Relaxed structures: LiZrNiIn

One point defect at a time was put into LiZrNiIn: In-on-Ni antisite; In vacancy; Ni-on-In antisite. The perfect cell has 32 atoms. Its lattice was held, and the atoms relaxed.

A neutral In-on-Ni antisite in LiZrNiIn (F-43m), 32-atom cell, spin-polarized, relaxed in r2SCAN:
{"group": "F-43m", "cell": {"a": 12.627}, "sites": [["In", "4d", 0.25, 0.25, 0.75], ["In", "16e", 0.1192, 0.1192, 0.8809], ["In", "16e", 0.1269, 0.1269, 0.3731], ["Li", "4a", 0, 0, 0], ["Li", "4b", 0, 0, 0.5], ["Li", "24g", 0.0031, 0.25, 0.75], ["Ni", "4c", 0.25, 0.25, 0.25], ["Ni", "24f", 0, 0, 0.2505], ["Zr", "16e", 0.116, 0.116, 0.616], ["Zr", "16e", 0.1263, 0.1263, 0.1263]]}

A neutral In-on-Ni antisite in LiZrNiIn (F-43m), 32-atom cell, spin-polarized, relaxed in PBEsol:
{"group": "F-43m", "cell": {"a": 12.536}, "sites": [["In", "4d", 0.25, 0.25, 0.75], ["In", "16e", 0.1192, 0.1192, 0.8808], ["In", "16e", 0.1267, 0.1267, 0.3733], ["Li", "4a", 0, 0, 0], ["Li", "4b", 0, 0, 0.5], ["Li", "24g", 0.0027, 0.25, 0.75], ["Ni", "4c", 0.25, 0.25, 0.25], ["Ni", "24f", 0, 0, 0.2504], ["Zr", "16e", 0.1165, 0.1165, 0.6165], ["Zr", "16e", 0.1262, 0.1262, 0.1262]]}

A neutral In-on-Ni antisite in LiZrNiIn (F-43m), 32-atom cell, spin-polarized, relaxed in r2SCAN+rVV10:
{"group": "F-43m", "cell": {"a": 12.584}, "sites": [["In", "4d", 0.25, 0.25, 0.75], ["In", "16e", 0.1192, 0.1192, 0.8808], ["In", "16e", 0.1269, 0.1269, 0.3731], ["Li", "4a", 0, 0, 0], ["Li", "4b", 0, 0, 0.5], ["Li", "24g", 0.003, 0.25, 0.75], ["Ni", "4c", 0.25, 0.25, 0.25], ["Ni", "24f", 0, 0, 0.2504], ["Zr", "16e", 0.1161, 0.1161, 0.6161], ["Zr", "16e", 0.1263, 0.1263, 0.1263]]}

A neutral In vacancy in LiZrNiIn (F-43m), 32-atom cell, spin-polarized, relaxed in r2SCAN:
{"group": "F-43m", "cell": {"a": 12.627}, "sites": [["In", "4b", 0, 0, 0.5], ["In", "24g", 0.0025, 0.25, 0.25], ["Li", "16e", 0.1154, 0.1154, 0.1154], ["Li", "16e", 0.1244, 0.1244, 0.6244], ["Ni", "16e", 0.1236, 0.1236, 0.3764], ["Ni", "16e", 0.1264, 0.1264, 0.8736], ["Zr", "4c", 0.25, 0.25, 0.25], ["Zr", "4d", 0.25, 0.25, 0.75], ["Zr", "24f", 0, 0, 0.2513]]}

A neutral In vacancy in LiZrNiIn (F-43m), 32-atom cell, spin-polarized, relaxed in PBEsol:
{"group": "F-43m", "cell": {"a": 12.536}, "sites": [["In", "4b", 0, 0, 0.5], ["In", "24g", 0.0027, 0.25, 0.25], ["Li", "16e", 0.1144, 0.1144, 0.1144], ["Li", "16e", 0.1244, 0.1244, 0.6244], ["Ni", "16e", 0.1236, 0.1236, 0.3764], ["Ni", "16e", 0.1263, 0.1263, 0.8737], ["Zr", "4c", 0.25, 0.25, 0.25], ["Zr", "4d", 0.25, 0.25, 0.75], ["Zr", "24f", 0, 0, 0.2514]]}

A neutral In vacancy in LiZrNiIn (F-43m), 32-atom cell, spin-polarized, relaxed in r2SCAN+rVV10:
{"group": "F-43m", "cell": {"a": 12.584}, "sites": [["In", "4b", 0, 0, 0.5], ["In", "24g", 0.0025, 0.25, 0.25], ["Li", "16e", 0.1152, 0.1152, 0.1152], ["Li", "16e", 0.1243, 0.1243, 0.6243], ["Ni", "16e", 0.1237, 0.1237, 0.3763], ["Ni", "16e", 0.1264, 0.1264, 0.8736], ["Zr", "4c", 0.25, 0.25, 0.25], ["Zr", "4d", 0.25, 0.25, 0.75], ["Zr", "24f", 0, 0, 0.2511]]}

A neutral Ni-on-In antisite in LiZrNiIn (F-43m), 32-atom cell, spin-polarized, relaxed in r2SCAN:
{"group": "F-43m", "cell": {"a": 12.627}, "sites": [["In", "4b", 0, 0, 0.5], ["In", "24g", 0.0005, 0.25, 0.25], ["Li", "16e", 0.1227, 0.1227, 0.1227], ["Li", "16e", 0.1234, 0.1234, 0.6234], ["Ni", "4a", 0, 0, 0], ["Ni", "16e", 0.1216, 0.1216, 0.8784], ["Ni", "16e", 0.1251, 0.1251, 0.3749], ["Zr", "4c", 0.25, 0.25, 0.25], ["Zr", "4d", 0.25, 0.25, 0.75], ["Zr", "24f", 0, 0, 0.2462]]}

A neutral Ni-on-In antisite in LiZrNiIn (F-43m), 32-atom cell, spin-polarized, relaxed in PBEsol (doubtful):
{"group": "F-43m", "cell": {"a": 12.536}, "sites": [["In", "4b", 0, 0, 0.5], ["In", "24g", 0.0007, 0.25, 0.25], ["Li", "16e", 0.1226, 0.1226, 0.1226], ["Li", "16e", 0.1233, 0.1233, 0.6233], ["Ni", "4a", 0, 0, 0], ["Ni", "16e", 0.1234, 0.1234, 0.8766], ["Ni", "16e", 0.125, 0.125, 0.375], ["Zr", "4c", 0.25, 0.25, 0.25], ["Zr", "4d", 0.25, 0.25, 0.75], ["Zr", "24f", 0, 0, 0.2451]]}

A neutral Ni-on-In antisite in LiZrNiIn (F-43m), 32-atom cell, spin-polarized, relaxed in r2SCAN+rVV10:
{"group": "F-43m", "cell": {"a": 12.584}, "sites": [["In", "4b", 0, 0, 0.5], ["In", "24g", 0.0005, 0.25, 0.25], ["Li", "16e", 0.1227, 0.1227, 0.1227], ["Li", "16e", 0.1234, 0.1234, 0.6234], ["Ni", "4a", 0, 0, 0], ["Ni", "16e", 0.1216, 0.1216, 0.8784], ["Ni", "16e", 0.1251, 0.1251, 0.3749], ["Zr", "4c", 0.25, 0.25, 0.25], ["Zr", "4d", 0.25, 0.25, 0.75], ["Zr", "24f", 0, 0, 0.2462]]}
